Relaxed structures: InGaNAs

Films of InGaNAs with (11-20) faces were cut to different thicknesses. Each has the bulk's composition, and bare surfaces. Indices refer to the conventional cell of the ordered crystal (P3m1). The in-plane lattice was held at the bulk's, and all atoms relaxed.

The (11-20) surface of InGaNAs (P3m1), 3.7 Å film, relaxed in r2SCAN (VASP):
8
Lattice="6.1795 0 0 0 6.5237 0 0 0 14.8729" pbc="T T F"
As 5.463 3.386 5.968
In 3.112 3.541 6.936
N 2.056 5.299 7.022
Ga 0.244 5.17 7.264
Ga 0.244 1.908 7.609
In 3.112 0.279 7.937
N 2.056 2.038 7.851
As 5.463 0.124 8.905
